Relaxed structures from a DFT study of interstitial Zn in AlAs (F-43m)

They can include metastable forms and reference structures, such as a clean host or a free molecule. Learned potentials proposed many of the starting structures, and made any amorphous part.

A periodic cell (Al27As27Zn, charge +2), relaxed in r2SCAN:
55
Lattice="-8.5181 0 8.5181 0 8.5181 8.5181 -8.5181 8.5181 0" pbc="T T T"
Al -0.051 0.015 0.035
Al -2.761 2.728 0.06
Al -5.664 5.667 0.079
Al -0.069 2.732 2.752
Al -2.853 5.652 2.835
Al -5.676 8.476 2.843
As -4.258 4.233 4.241
As -7.088 7.058 4.244
As -9.938 9.895 4.271
Al -0.096 5.667 5.644
Al -5.681 0.087 5.654
Al -2.844 2.827 5.656
Al -5.673 5.645 5.659
Al -11.259 5.664 5.674
Al -8.492 8.473 5.657
Al -2.859 8.479 5.657
Al -5.676 11.239 5.662
As -7.092 4.233 7.074
As -9.918 7.099 7.105
As -4.264 7.065 7.071
As -12.756 9.933 7.095
As -7.111 9.907 7.09
As -9.945 12.747 7.084
Al -5.679 2.827 8.488
Al -8.498 5.65 8.48
Al -2.852 5.655 8.483
Al -11.345 8.513 8.506
Al -5.679 8.477 8.477
Al -8.519 11.342 8.494
As -9.933 4.266 9.92
As -12.748 7.101 9.935
As -7.126 7.102 9.901
As -15.583 9.899 9.917
As -9.941 9.942 9.911
As -4.291 9.897 9.925
As -12.77 12.746 9.906
As -7.105 12.743 9.922
As -9.936 15.558 9.921
Al -5.694 5.663 11.238
Al -8.534 8.519 11.319
Al -2.787 8.531 11.288
Al -11.359 11.342 11.333
Al -5.676 11.349 11.348
Al -8.502 14.165 11.352
As -9.952 7.104 12.729
As -12.764 9.909 12.743
As -7.122 9.935 12.732
As -15.649 12.727 12.725
As -9.933 12.743 12.749
As -12.773 15.609 12.751
Al -8.507 11.348 14.177
Zn -14.19 14.127 14.186
As -9.931 9.9 15.566
As -12.734 12.726 15.642
As -15.621 15.614 15.601

A periodic cell (Al27As27Zn), relaxed in r2SCAN:
55
Lattice="-8.5181 0 8.5181 0 8.5181 8.5181 -8.5181 8.5181 0" pbc="T T T"
Al -0.015 0.02 0.018
Al -2.853 2.851 0.033
Al -5.703 5.701 0.036
Al -8.513 5.699 2.843
Al -5.702 8.518 2.846
Al -2.847 0.03 2.851
Al -5.691 2.855 2.859
Al -0.03 2.851 2.857
Al -2.852 5.699 2.856
As -4.276 4.285 4.276
As -7.116 7.119 4.276
As -9.956 9.956 4.278
Al -5.697 0.026 5.702
Al -8.519 2.849 5.696
Al -2.859 2.856 5.692
Al -11.344 5.715 5.721
Al -5.697 5.699 5.697
Al -0.032 5.698 5.705
Al -8.543 8.529 5.686
Al -2.845 8.519 5.704
Al -5.748 11.308 5.755
As -7.117 4.282 7.119
As -9.941 7.123 7.12
As -4.278 7.12 7.118
As -12.789 9.952 7.113
As -9.955 12.791 7.109
As -7.152 9.915 7.152
Al -5.694 2.848 8.52
Al -8.53 5.69 8.537
Al -2.841 5.699 8.513
Al -11.377 8.527 8.521
Al -5.686 8.526 8.547
Al -8.533 11.378 8.534
As -9.911 9.911 9.915
As -12.769 12.782 9.901
As -9.948 4.285 9.951
As -12.787 7.12 9.951
As -7.112 7.114 9.955
As -15.631 9.962 9.956
As -4.277 9.953 9.955
As -7.109 12.792 9.956
As -9.95 15.636 9.951
Al -11.312 11.308 11.311
Al -5.706 5.707 11.354
Al -8.517 8.524 11.382
As -9.948 7.121 12.791
As -12.79 9.911 12.791
As -7.11 9.952 12.793
Zn -12.784 12.73 12.798
As -15.677 12.782 12.815
As -9.906 12.785 12.774
As -12.785 15.687 12.796
As -9.955 9.963 15.632
As -15.634 15.636 15.636
As -12.808 12.787 15.68

A periodic cell (Al27As27Zn, charge +1, atomic moments summing to 0.5 μB), relaxed in r2SCAN:
55
Lattice="-8.5181 0 8.5181 0 8.5181 8.5181 -8.5181 8.5181 0" pbc="T T T"
Al -0.014 0.01 0.019
Al -2.842 2.842 0.025
Al -5.706 5.704 0.025
Al -2.844 0.02 2.847
Al -0.02 2.844 2.848
Al -8.525 5.703 2.842
Al -5.708 8.527 2.841
Al -5.689 2.862 2.862
Al -2.858 5.697 2.861
As -4.276 4.283 4.277
As -7.112 7.112 4.274
As -9.962 9.961 4.274
Al -5.703 0.018 5.706
Al -8.527 2.84 5.707
Al -2.861 2.863 5.69
Al -5.693 5.697 5.693
Al -0.02 5.702 5.708
Al -8.541 8.534 5.663
Al -2.837 8.527 5.711
Al -11.3 5.756 5.765
Al -5.772 11.282 5.779
As -7.111 4.276 7.112
As -4.274 7.112 7.113
As -12.794 9.958 7.107
As -9.958 12.793 7.107
As -9.909 7.151 7.154
As -7.164 9.895 7.166
Al -5.704 2.841 8.528
Al -8.532 5.662 8.537
Al -2.839 5.703 8.525
Al -11.401 8.531 8.525
Al -5.661 8.532 8.543
Al -8.53 11.399 8.531
As -7.148 7.147 9.916
As -9.893 9.892 9.897
As -12.779 12.781 9.946
As -9.956 4.278 9.96
As -12.791 7.113 9.956
As -15.636 9.953 9.951
As -4.273 9.959 9.963
As -7.107 12.793 9.96
As -9.951 15.633 9.952
Al -5.755 5.753 11.306
Al -11.284 11.28 11.285
Al -8.522 8.529 11.405
As -9.952 7.112 12.795
As -12.788 9.948 12.792
As -7.105 9.957 12.796
Zn -12.783 12.745 12.795
As -15.633 12.783 12.804
As -9.947 12.783 12.784
As -12.788 15.637 12.796
As -9.947 9.951 15.64
As -12.799 12.785 15.639
As -15.633 15.633 15.637

A periodic cell (Al27As27Zn, charge +1, atomic moments summing to 0.4 μB), relaxed in r2SCAN:
55
Lattice="-8.5181 0 8.5181 0 8.5181 8.5181 -8.5181 8.5181 0" pbc="T T T"
Al -2.777 2.744 0.044
Al -0.075 0.033 0.064
Al -5.679 5.663 0.05
Al -2.757 0.029 2.749
Al -0.056 2.74 2.762
Al -2.848 5.654 2.831
Al -5.677 8.485 2.833
As -4.259 4.232 4.239
As -7.09 7.066 4.241
As -9.932 9.91 4.263
Al -2.848 2.818 5.658
Al -5.675 5.648 5.657
Al -11.288 5.66 5.657
Al -0.063 5.665 5.658
Al -8.502 8.482 5.654
Al -2.85 8.486 5.662
Al -5.677 11.265 5.66
As -7.093 4.232 7.074
As -9.923 7.09 7.09
As -4.261 7.068 7.074
As -12.773 9.911 7.078
As -7.108 9.905 7.089
As -9.948 12.744 7.084
Al -5.675 2.818 8.486
Al -8.503 5.653 8.485
Al -2.846 5.654 8.49
Al -11.351 8.507 8.498
Al -5.674 8.484 8.486
Al -8.521 11.338 8.498
As -9.933 4.264 9.919
As -12.759 7.092 9.928
As -7.112 7.092 9.906
As -15.589 9.912 9.92
As -9.939 9.925 9.912
As -4.281 9.909 9.919
As -12.771 12.746 9.907
As -7.106 12.742 9.928
As -9.936 15.568 9.92
Al -5.681 5.663 11.277
Al -8.525 8.509 11.328
Al -11.354 11.338 11.33
Al -5.678 11.336 11.348
Al -8.508 14.171 11.346
As -9.948 7.094 12.742
As -12.764 9.909 12.746
As -7.105 9.913 12.749
As -15.657 12.72 12.718
As -9.927 12.742 12.747
As -12.733 15.626 12.715
Al -5.683 8.519 14.174
Al -8.507 11.337 14.175
Zn -14.198 14.177 14.18
As -9.937 9.914 15.575
As -12.735 12.72 15.641
As -15.662 15.628 15.644

A periodic cell (Al64As64Zn, charge +2), relaxed in r2SCAN:
129
Lattice="-11.3574 0 11.3574 0 11.3574 11.3574 -11.3574 11.3574 0" pbc="T T T"
Al -2.836 2.836 0.008
Al -0.063 0.066 0.063
Al -5.605 5.607 0.075
Al -8.515 8.525 0.108
Al -2.84 0.007 2.841
Al -5.671 2.836 2.844
Al -0.007 2.837 2.838
Al -2.839 5.67 2.841
Al -8.514 5.683 2.859
Al -11.358 8.526 2.86
Al -5.677 8.52 2.861
Al -8.519 11.363 2.861
As -4.26 4.261 4.261
As -7.098 7.105 4.266
As -9.935 9.942 4.266
As -12.777 12.778 4.26
Al -5.617 0.065 5.617
Al -0.072 5.611 5.608
Al -2.842 2.837 5.672
Al -8.517 2.865 5.677
Al -11.355 5.688 5.682
Al -5.679 5.682 5.679
Al -14.178 8.526 5.679
Al -8.518 8.522 5.688
Al -2.861 8.521 5.677
Al -11.356 11.359 5.681
Al -5.683 11.36 5.682
Al -8.523 14.182 5.679
As -7.1 4.271 7.099
As -9.938 7.104 7.099
As -4.266 7.105 7.098
As -12.771 9.942 7.102
As -7.099 9.944 7.098
As -15.614 12.785 7.115
As -9.937 12.775 7.1
As -12.786 15.612 7.111
Al -8.52 0.114 8.517
Al -11.36 2.865 8.52
Al -5.678 2.864 8.516
Al -14.179 5.682 8.523
Al -8.519 5.69 8.518
Al -2.859 5.683 8.513
Al -16.93 8.524 8.522
Al -11.35 8.521 8.519
Al -5.687 8.522 8.517
Al -0.108 8.526 8.514
Al -14.177 11.363 8.518
Al -8.519 11.353 8.519
Al -2.861 11.364 8.519
Al -11.358 14.182 8.515
Al -5.679 14.182 8.522
Al -8.518 16.937 8.519
As -9.938 4.271 9.937
As -12.772 7.104 9.939
As -7.1 7.104 9.937
As -9.939 9.943 9.938
As -4.267 9.942 9.935
As -12.777 12.786 9.943
As -7.1 12.776 9.937
As -15.616 15.624 9.942
As -15.597 9.961 9.957
As -18.44 12.804 9.955
As -9.952 15.604 9.952
As -12.797 18.448 9.95
Al -8.52 8.522 11.349
Al -8.521 2.864 11.359
Al -11.358 5.682 11.357
Al -5.683 5.688 11.354
Al -14.177 8.52 11.36
Al -2.859 8.526 11.357
Al -17.028 11.373 11.367
Al -11.355 11.36 11.354
Al -5.681 11.359 11.356
Al -14.196 14.206 11.359
Al -8.515 14.182 11.358
Al -11.362 17.039 11.361
As -12.777 4.261 12.777
As -15.608 7.118 12.786
As -9.939 7.105 12.77
As -7.102 9.942 12.77
As -18.437 9.961 12.798
As -12.779 9.951 12.778
As -21.279 12.785 12.781
As -15.615 12.79 12.779
As -9.945 12.786 12.776
As -4.26 12.778 12.777
As -18.453 15.624 12.778
As -12.777 15.628 12.775
As -7.111 15.611 12.787
As -9.951 18.447 12.797
As -15.618 18.458 12.777
As -12.782 21.286 12.782
Al -8.524 5.683 14.178
Al -11.36 8.521 14.175
Al -5.68 8.526 14.177
Al -14.198 11.367 14.196
Al -8.518 11.363 14.175
Al -17.036 14.206 14.198
Al -11.36 14.206 14.194
Al -14.198 17.042 14.196
As -12.785 7.12 15.609
As -15.616 9.951 15.616
As -9.959 9.963 15.596
As -18.451 12.786 15.617
As -12.782 12.791 15.612
As -7.117 12.784 15.613
As -21.284 15.613 15.609
As -15.619 15.628 15.617
As -9.943 15.624 15.615
As -18.444 18.447 15.597
As -12.778 18.457 15.616
As -15.613 21.286 15.612
Al -8.524 8.526 16.928
Al -11.369 11.375 17.026
Al -14.2 14.207 17.034
Al -17.034 17.038 17.032
As -12.798 9.963 18.436
As -15.618 12.786 18.45
As -9.957 12.804 18.438
As -18.443 15.604 18.442
As -21.321 18.444 18.43
As -15.598 18.447 18.443
As -18.446 21.318 18.443
As -12.78 15.624 18.451
Zn -19.873 19.855 19.88
As -12.781 12.785 21.278
As -15.608 15.611 21.284
As -18.429 18.44 21.324
As -21.309 21.319 21.307

A periodic cell (Al64As64Zn), relaxed in r2SCAN:
129
Lattice="-11.3574 0 11.3574 0 11.3574 11.3574 -11.3574 11.3574 0" pbc="T T T"
Al -5.674 5.665 0.025
Al -8.53 8.519 0.025
Al -2.84 5.673 2.841
Al -5.681 8.515 2.839
Al -8.519 11.355 2.837
Al -11.356 14.197 2.84
As -4.258 4.252 4.26
As -7.099 7.094 4.258
As -9.942 9.935 4.254
As -12.775 12.775 4.255
Al -5.67 0.021 5.671
Al -5.678 5.674 5.679
Al -0.024 5.664 5.675
Al -14.17 8.519 5.665
Al -8.52 8.516 5.676
Al -2.838 8.515 5.681
Al -11.359 11.355 5.677
Al -5.679 11.357 5.679
Al -14.192 14.189 5.679
Al -8.527 14.167 5.67
As -7.098 4.253 7.098
As -9.939 7.094 7.096
As -4.257 7.094 7.1
As -12.775 9.94 7.098
As -7.098 9.935 7.098
As -15.608 12.778 7.098
As -9.946 12.772 7.102
As -12.782 15.605 7.103
Al -8.524 0.023 8.526
Al -14.171 5.665 8.521
Al -8.517 5.674 8.518
Al -11.358 8.515 8.515
Al -5.676 8.515 8.52
Al -0.024 8.518 8.531
Al -17.004 8.553 8.549
Al -14.189 11.361 8.514
Al -8.518 11.356 8.517
Al -2.837 11.355 8.519
Al -17.035 14.188 8.518
Al -11.377 14.174 8.52
Al -5.67 14.168 8.525
Al -14.194 17.031 8.521
Al -8.58 16.977 8.58
As -9.937 4.252 9.938
As -12.774 7.1 9.943
As -7.096 7.094 9.939
As -9.937 9.934 9.936
As -4.253 9.934 9.942
As -18.454 12.778 9.946
As -12.781 12.765 9.943
As -7.103 12.773 9.946
As -15.617 15.611 9.937
As -12.78 18.449 9.947
As -15.592 9.959 9.96
As -9.98 15.57 9.979
Al -11.356 5.673 11.356
Al -14.189 8.513 11.364
Al -8.515 8.515 11.357
Al -11.357 11.349 11.359
Al -17.038 11.359 11.364
Al -5.677 11.355 11.358
Al 0 11.355 11.357
Al -19.875 14.188 11.361
Al -14.197 14.188 11.355
Al -8.52 14.175 11.376
Al -2.841 14.197 11.356
Al -17.033 17.031 11.36
Al -11.374 17.03 11.374
Al -14.189 19.87 11.363
As -12.777 4.258 12.777
As -15.611 7.1 12.78
As -9.943 7.099 12.773
As -18.455 9.94 12.778
As -12.775 9.932 12.778
As -7.098 9.94 12.774
As -21.298 12.775 12.779
As -15.609 12.765 12.771
As -9.941 12.764 12.784
As -4.257 12.776 12.775
As -18.45 15.603 12.771
As -12.775 15.598 12.776
As -7.103 15.604 12.781
As -15.605 18.449 12.772
As -9.947 18.449 12.78
As -12.776 21.299 12.777
Al -8.521 5.664 14.17
Al -11.361 8.512 14.192
Al -5.665 8.518 14.17
Al -14.195 11.349 14.196
Al -8.514 11.356 14.193
Al -2.839 11.355 14.196
Al -17.032 14.174 14.176
Al -11.355 14.188 14.198
Al -5.678 14.19 14.194
Al -14.177 17.029 14.177
Al -8.521 17.032 14.195
Al -11.363 19.87 14.19
As -12.78 7.099 15.612
As -15.617 9.935 15.618
As -9.956 9.953 15.599
As -18.452 12.773 15.607
As -12.769 12.763 15.611
As -7.098 12.777 15.608
As -21.29 15.618 15.619
As -15.572 15.57 15.573
As -9.937 15.612 15.617
As -18.446 18.445 15.561
As -12.774 18.449 15.605
As -15.617 21.291 15.616
Al -8.541 8.544 17.01
Al -11.361 11.357 17.04
Al -14.176 14.173 17.033
Al -8.517 14.189 17.036
Al -16.974 16.975 16.972
Al -11.36 17.032 17.033
As -12.772 15.603 18.45
As -15.564 18.448 18.447
As -12.778 9.939 18.456
As -15.607 12.772 18.451
As -9.945 12.778 18.454
As -18.456 15.569 18.455
As -21.348 18.446 18.464
Zn -18.45 18.402 18.46
As -18.454 21.353 18.457
Al -11.36 14.19 19.876
As -12.779 12.776 21.298
As -15.62 15.618 21.29
As -18.462 18.449 21.347
As -21.293 21.292 21.293

A periodic cell (Al64As64Zn, charge +1, atomic moments summing to 0.5 μB), relaxed in r2SCAN:
129
Lattice="-11.3574 0 11.3574 0 11.3574 11.3574 -11.3574 11.3574 0" pbc="T T T"
Al -0.005 0 0.005
Al -2.832 2.828 0.007
Al -5.663 5.658 0.014
Al -8.534 8.529 0.015
Al -2.833 0.001 2.833
Al -5.673 2.835 2.84
Al -0.006 2.828 2.832
Al -8.516 5.677 2.842
Al -2.84 5.668 2.841
Al -11.357 8.519 2.838
Al -5.68 8.513 2.842
Al -8.524 11.352 2.839
As -4.261 4.258 4.262
As -7.098 7.096 4.259
As -9.936 9.932 4.26
As -12.778 12.774 4.259
Al -5.663 0.011 5.664
Al -8.516 2.839 5.68
Al -2.84 2.835 5.674
Al -11.354 5.677 5.68
Al -5.68 5.677 5.68
Al -0.013 5.658 5.664
Al -14.181 8.529 5.661
Al -8.516 8.513 5.68
Al -2.842 8.513 5.681
Al -11.357 11.352 5.672
Al -5.68 11.351 5.68
Al -8.535 14.179 5.66
As -7.098 4.257 7.098
As -9.937 7.096 7.098
As -4.259 7.096 7.098
As -12.774 9.935 7.097
As -7.098 9.936 7.098
As -15.616 12.777 7.099
As -9.937 12.772 7.096
As -12.779 15.613 7.098
Al -8.532 0.011 8.532
Al -11.356 2.835 8.523
Al -5.68 2.839 8.516
Al -14.183 5.657 8.532
Al -8.516 5.677 8.516
Al -2.841 5.677 8.515
Al -11.354 8.513 8.515
Al -5.68 8.513 8.516
Al -0.014 8.528 8.534
Al -14.18 11.369 8.506
Al -8.516 11.352 8.515
Al -2.839 11.352 8.524
Al -11.376 14.173 8.505
Al -5.66 14.18 8.535
Al -16.965 8.587 8.588
Al -8.6 16.951 8.601
As -9.935 4.257 9.935
As -12.775 7.095 9.937
As -7.098 7.096 9.937
As -9.934 9.932 9.933
As -4.26 9.932 9.935
As -18.454 12.776 9.938
As -12.777 12.772 9.942
As -7.097 12.772 9.937
As -15.618 15.617 9.934
As -12.779 18.452 9.938
As -15.571 9.979 9.982
As -9.989 15.56 9.989
Al -8.522 2.835 11.356
Al -11.356 5.668 11.355
Al -5.68 5.677 11.354
Al -14.181 8.501 11.372
Al -8.515 8.513 11.353
Al -2.838 8.518 11.357
Al -11.352 11.348 11.352
Al -17.047 11.369 11.373
Al -5.671 11.352 11.357
Al -14.201 14.196 11.351
Al -8.505 14.173 11.376
Al -11.376 17.042 11.376
As -12.777 4.257 12.777
As -15.616 7.096 12.779
As -9.937 7.096 12.774
As -18.455 9.935 12.779
As -12.776 9.937 12.777
As -7.098 9.935 12.774
As -21.295 12.774 12.776
As -15.609 12.772 12.775
As -9.942 12.772 12.777
As -4.259 12.774 12.777
As -18.455 15.612 12.773
As -12.776 15.604 12.776
As -7.098 15.613 12.78
As -15.615 18.452 12.773
As -9.938 18.453 12.779
As -12.777 21.292 12.776
Al -8.532 5.658 14.182
Al -11.371 8.502 14.181
Al -5.66 8.528 14.181
Al -14.2 11.347 14.201
Al -8.506 11.368 14.181
Al -17.048 14.172 14.176
Al -11.351 14.196 14.201
Al -14.175 17.042 14.176
As -12.779 7.096 15.616
As -15.619 9.932 15.619
As -9.98 9.978 15.572
As -18.456 12.772 15.616
As -12.775 12.772 15.61
As -7.099 12.777 15.616
As -21.301 15.609 15.61
As -15.562 15.558 15.562
As -9.934 15.617 15.618
As -18.451 18.449 15.599
As -12.773 18.452 15.615
As -15.613 21.297 15.612
Al -16.95 16.949 16.949
Al -8.585 8.585 16.967
Al -11.372 11.368 17.047
Al -14.176 14.172 17.048
As -12.779 9.935 18.455
As -15.615 12.772 18.456
As -9.938 12.777 18.454
As -18.454 15.6 18.454
As -12.774 15.612 18.455
As -21.31 18.45 18.459
Zn -18.45 18.417 18.456
As -15.601 18.45 18.451
As -18.455 21.31 18.456
As -12.776 12.774 21.295
As -15.61 15.609 21.301
As -18.459 18.45 21.311
As -21.298 21.296 21.298

A periodic cell (Al27As27Zn), relaxed in r2SCAN:
55
Lattice="-8.5181 0 8.5181 0 8.5181 8.5181 -8.5181 8.5181 0" pbc="T T T"
Al -2.874 0.02 2.858
Al -0.046 2.824 2.867
Al -2.89 5.671 2.874
Al -5.744 8.514 2.854
As -4.31 4.255 4.293
As -7.15 7.108 4.29
As -9.977 9.933 4.293
Al -5.724 0.018 5.708
Al -2.882 2.833 5.707
Al -11.385 5.692 5.702
Al -5.728 5.684 5.706
Al -0.045 5.675 5.723
Al -8.609 8.474 5.715
Al -2.876 8.514 5.721
Zn -5.978 11.119 5.932
As -7.148 4.271 7.129
As -10.007 7.07 7.144
As -4.311 7.107 7.129
As -12.815 9.933 7.127
As -9.972 12.765 7.122
As -7.288 9.775 7.276
Al -5.717 2.84 8.524
Al -2.865 5.682 8.511
Al -11.417 8.5 8.546
Al -0.047 8.52 8.544
Al -2.883 11.342 8.541
Al -5.744 14.198 8.547
Al -8.566 5.664 8.56
Al -5.726 8.469 8.594
Al -8.598 11.336 8.58
As -12.792 12.77 9.907
As -9.989 4.252 9.969
As -12.83 7.09 9.97
As -7.142 7.058 10.004
As -15.658 9.948 9.953
As -9.98 9.887 9.971
As -4.31 9.934 9.958
As -7.144 12.765 9.957
As -9.979 15.619 9.959
Al -11.363 11.327 11.335
Al -8.553 8.494 11.402
Al -5.724 11.352 11.383
Al -14.211 14.19 11.378
Al -8.536 14.2 11.369
As -9.986 7.091 12.813
As -12.833 9.915 12.81
As -7.144 9.935 12.8
As -15.685 12.743 12.839
As -9.945 12.775 12.779
As -12.814 15.674 12.806
Al -13.048 12.505 13.053
Al -8.546 11.363 14.215
As -9.974 9.948 15.634
As -15.662 15.627 15.642
As -12.858 12.75 15.665

A periodic cell (Al27As27Zn, charge +2), relaxed in HSE06:
55
Lattice="-8.5181 0 8.5181 0 8.5181 8.5181 -8.5181 8.5181 0" pbc="T T T"
Al -2.767 2.734 0.051
Al -5.666 5.659 0.086
Al -0.061 2.736 2.756
Al -2.851 5.649 2.832
Al -5.679 8.477 2.838
As -4.258 4.236 4.24
As -7.09 7.067 4.245
As -9.939 9.903 4.262
Al -0.103 5.663 5.646
Al -5.681 0.088 5.656
Al -2.846 2.826 5.656
Al -5.675 5.645 5.659
Al -11.253 5.657 5.669
Al -8.498 8.477 5.657
Al -2.855 8.479 5.661
Al -5.677 11.234 5.659
As -7.096 4.237 7.076
As -9.921 7.097 7.1
As -4.263 7.069 7.073
As -12.759 9.934 7.094
As -7.111 9.907 7.093
As -9.946 12.747 7.086
Al -5.681 2.826 8.488
Al -8.504 5.647 8.483
Al -2.851 5.654 8.484
Al -11.347 8.51 8.505
Al -5.674 8.478 8.48
Al -8.52 11.338 8.499
Al -0.048 8.531 8.551
As -9.933 4.257 9.921
As -12.752 7.1 9.934
As -7.123 7.1 9.898
As -15.59 9.903 9.914
As -9.939 9.934 9.915
As -4.28 9.902 9.923
As -12.769 12.746 9.906
As -7.108 12.745 9.928
As -9.936 15.566 9.918
Al -5.69 5.661 11.231
Al -8.528 8.512 11.324
Al -2.787 8.529 11.289
Al -11.355 11.338 11.333
Al -5.673 11.346 11.346
Al -8.504 14.172 11.351
As -9.954 7.102 12.731
As -12.761 9.908 12.743
As -7.119 9.938 12.736
As -15.646 12.736 12.726
As -9.927 12.744 12.746
As -12.773 15.609 12.751
Al -8.509 11.346 14.181
Zn -14.191 14.133 14.184
As -9.931 9.902 15.575
As -12.74 12.728 15.633
As -15.621 15.611 15.602

A periodic cell (Al27As27Zn, charge +1, net moment 1 μB), relaxed in HSE06:
55
Lattice="-8.5181 0 8.5181 0 8.5181 8.5181 -8.5181 8.5181 0" pbc="T T T"
Al -0.013 0.008 0.018
Al -2.84 2.839 0.026
Al -5.707 5.703 0.027
Al -2.843 0.02 2.846
Al -0.022 2.84 2.845
Al -8.522 5.703 2.841
Al -5.708 8.521 2.84
Al -5.689 2.857 2.86
Al -2.856 5.693 2.859
As -4.274 4.28 4.275
As -7.113 7.114 4.276
As -9.957 9.958 4.275
Al -5.703 0.019 5.707
Al -8.524 2.837 5.708
Al -2.859 2.857 5.69
Al -5.692 5.693 5.693
Al -0.023 5.702 5.71
Al -8.538 8.532 5.67
Al -2.836 8.522 5.712
Al -11.297 5.761 5.77
Al -5.775 11.282 5.781
As -7.112 4.279 7.113
As -4.275 7.114 7.114
As -12.791 9.957 7.11
As -9.957 12.792 7.109
As -9.911 7.153 7.154
As -7.162 9.903 7.164
Al -5.705 2.838 8.527
Al -8.531 5.667 8.536
Al -2.838 5.703 8.524
Al -11.396 8.531 8.528
Al -5.668 8.53 8.54
Al -8.532 11.394 8.533
As -7.149 7.15 9.918
As -9.899 9.9 9.903
As -12.782 12.785 9.943
As -9.953 4.28 9.956
As -12.788 7.114 9.955
As -15.635 9.952 9.951
As -4.274 9.957 9.958
As -7.108 12.791 9.959
As -9.951 15.634 9.953
Al -5.762 5.758 11.302
Al -11.284 11.279 11.286
Al -8.525 8.529 11.4
As -9.951 7.113 12.792
As -12.79 9.944 12.793
As -7.108 9.956 12.794
As -15.638 12.786 12.802
Zn -12.784 12.75 12.795
As -9.943 12.786 12.786
As -12.789 15.641 12.795
As -9.948 9.951 15.638
As -12.797 12.788 15.643
As -15.631 15.634 15.634

A periodic cell (Al27As27Zn), relaxed in HSE06:
55
Lattice="-8.5181 0 8.5181 0 8.5181 8.5181 -8.5181 8.5181 0" pbc="T T T"
Al -0.013 0.011 0.017
Al -2.854 2.855 0.019
Al -5.705 5.702 0.039
Al -8.511 5.702 2.844
Al -5.701 8.519 2.846
Al -2.85 0.026 2.853
Al -5.689 2.851 2.859
Al -0.019 2.856 2.857
Al -2.854 5.696 2.857
As -4.273 4.278 4.275
As -7.113 7.12 4.279
As -9.955 9.961 4.266
Al -5.695 0.027 5.699
Al -8.529 2.854 5.695
Al -2.858 2.851 5.692
Al -11.335 5.723 5.732
Al -5.692 5.695 5.694
Al -0.034 5.699 5.706
Al -8.548 8.531 5.679
Al -2.846 8.523 5.703
Al -5.76 11.297 5.767
As -7.114 4.278 7.114
As -9.93 7.132 7.134
As -4.278 7.122 7.114
As -12.798 9.958 7.115
As -9.96 12.793 7.108
As -7.164 9.899 7.165
Al -5.693 2.853 8.528
Al -8.53 5.678 8.538
Al -2.843 5.702 8.513
Al -11.383 8.53 8.519
Al -8.532 11.384 8.531
Al -5.679 8.526 8.551
As -7.124 7.123 9.945
As -9.896 9.9 9.902
As -12.762 12.785 9.91
As -9.953 4.277 9.954
As -12.786 7.12 9.952
As -15.631 9.959 9.954
As -4.267 9.959 9.953
As -7.108 12.791 9.96
As -9.953 15.634 9.954
Al -5.716 5.714 11.345
Al -11.301 11.294 11.303
Al -8.516 8.525 11.39
As -9.951 7.12 12.792
As -12.793 9.918 12.792
As -7.113 9.959 12.8
Zn -12.784 12.728 12.799
As -15.669 12.787 12.821
As -9.914 12.791 12.767
As -12.787 15.678 12.798
As -9.951 9.958 15.633
As -15.629 15.634 15.631
As -12.816 12.794 15.673

A periodic cell (Al27As27Zn, charge +2), relaxed in DD-RSH-CAM:
55
Lattice="-8.5181 0 8.5181 0 8.5181 8.5181 -8.5181 8.5181 0" pbc="T T T"
Al -0.05 0.015 0.035
Al -2.766 2.732 0.053
Al -5.666 5.659 0.087
Al -0.062 2.735 2.755
Al -2.851 5.648 2.832
Al -5.679 8.477 2.838
As -4.258 4.236 4.24
As -7.09 7.066 4.246
As -9.939 9.903 4.263
Al -0.104 5.663 5.646
Al -5.681 0.088 5.656
Al -2.846 2.825 5.655
Al -5.675 5.645 5.659
Al -11.252 5.657 5.669
Al -8.498 8.477 5.657
Al -2.855 8.479 5.662
Al -5.677 11.232 5.659
As -7.096 4.237 7.076
As -9.92 7.098 7.101
As -4.263 7.068 7.072
As -12.759 9.935 7.095
As -7.111 9.906 7.094
As -9.947 12.747 7.086
Al -5.681 2.825 8.488
Al -8.504 5.647 8.484
Al -2.851 5.654 8.484
Al -11.347 8.51 8.506
Al -5.674 8.478 8.481
Al -8.52 11.338 8.499
As -9.933 4.258 9.921
As -12.751 7.1 9.935
As -7.123 7.1 9.897
As -15.589 9.903 9.915
As -9.939 9.935 9.915
As -4.28 9.902 9.923
As -12.768 12.746 9.905
As -7.108 12.745 9.928
As -9.936 15.565 9.918
Al -5.69 5.661 11.23
Al -8.528 8.512 11.324
Al -2.784 8.531 11.287
Al -11.356 11.338 11.333
Al -5.673 11.345 11.345
Al -8.504 14.172 11.351
As -9.955 7.102 12.731
As -12.76 9.907 12.742
As -7.119 9.939 12.735
As -15.651 12.73 12.721
As -9.927 12.744 12.746
As -12.767 15.614 12.745
Al -8.509 11.345 14.181
Zn -14.191 14.134 14.184
As -9.931 9.903 15.574
As -12.736 12.723 15.638
As -15.627 15.616 15.608

A periodic cell (Al27As27Zn, charge +1, net moment 1 μB), relaxed in DD-RSH-CAM:
55
Lattice="-8.5181 0 8.5181 0 8.5181 8.5181 -8.5181 8.5181 0" pbc="T T T"
Al -0.013 0.007 0.018
Al -2.841 2.839 0.025
Al -5.706 5.702 0.027
Al -2.843 0.019 2.847
Al -0.021 2.841 2.846
Al -8.522 5.702 2.841
Al -5.707 8.522 2.841
Al -5.689 2.857 2.861
Al -2.856 5.693 2.859
As -4.274 4.28 4.275
As -7.112 7.114 4.276
As -9.957 9.959 4.274
Al -5.702 0.018 5.706
Al -8.525 2.838 5.708
Al -2.859 2.857 5.69
Al -5.692 5.693 5.692
Al -0.022 5.701 5.709
Al -8.538 8.532 5.668
Al -2.837 8.522 5.711
Al -11.29 5.766 5.777
Al -5.781 11.274 5.788
As -7.111 4.278 7.113
As -4.275 7.114 7.114
As -12.792 9.958 7.11
As -9.957 12.793 7.108
As -9.906 7.158 7.159
As -7.168 9.898 7.169
Al -5.704 2.839 8.528
Al -8.531 5.664 8.536
Al -2.839 5.702 8.524
Al -11.398 8.531 8.528
Al -5.665 8.53 8.54
Al -8.532 11.396 8.533
As -7.154 7.155 9.912
As -9.893 9.896 9.897
As -12.781 12.785 9.946
As -9.954 4.279 9.957
As -12.789 7.114 9.955
As -15.635 9.952 9.951
As -4.273 9.957 9.959
As -7.107 12.792 9.959
As -9.952 15.634 9.954
Al -5.768 5.764 11.296
Al -11.278 11.272 11.28
Al -8.525 8.53 11.402
As -9.952 7.113 12.793
As -12.79 9.947 12.793
As -7.108 9.957 12.795
As -15.635 12.786 12.803
Zn -12.784 12.751 12.795
As -9.946 12.787 12.786
As -12.789 15.638 12.795
As -9.948 9.951 15.638
As -12.797 12.788 15.64
As -15.631 15.633 15.634
